Relaxed structures: CoSi

Biaxial strain was applied to CoSi in the (001) plane. Positive strain is tensile. The atoms and the rest of the lattice relaxed, so that the only stress is the imposed one.

CoSi (P213), -1% biaxial strain in the (001) plane, relaxed in PBEsol (VASP):
{"group": "P2_12_12_1", "cell": {"a": 4.342, "b": 4.342, "c": 4.422}, "sites": [["Co", "4a", 0.1038, 0.6038, 0.1041], ["Si", "4a", 0.0935, 0.094, 0.907]]}

CoSi (P213), -2% biaxial strain in the (001) plane, relaxed in PBEsol (VASP):
{"group": "P2_12_12_1", "cell": {"a": 4.298, "b": 4.298, "c": 4.461}, "sites": [["Co", "4a", 0.1035, 0.6035, 0.1042], ["Si", "4a", 0.0937, 0.0947, 0.9072]]}

CoSi (P213), -3% biaxial strain in the (001) plane, relaxed in PBEsol (VASP):
{"group": "P2_12_12_1", "cell": {"a": 4.254, "b": 4.254, "c": 4.503}, "sites": [["Co", "4a", 0.1032, 0.6036, 0.1045], ["Si", "4a", 0.0938, 0.0955, 0.9074]]}

CoSi (P213), -3% biaxial strain in the (001) plane, other dimensions held, relaxed in PBEsol (VASP):
{"group": "P2_12_12_1", "cell": {"a": 4.254, "b": 4.254, "c": 4.386}, "sites": [["Co", "4a", 0.1023, 0.6028, 0.1033], ["Si", "4a", 0.0936, 0.0949, 0.9063]]}
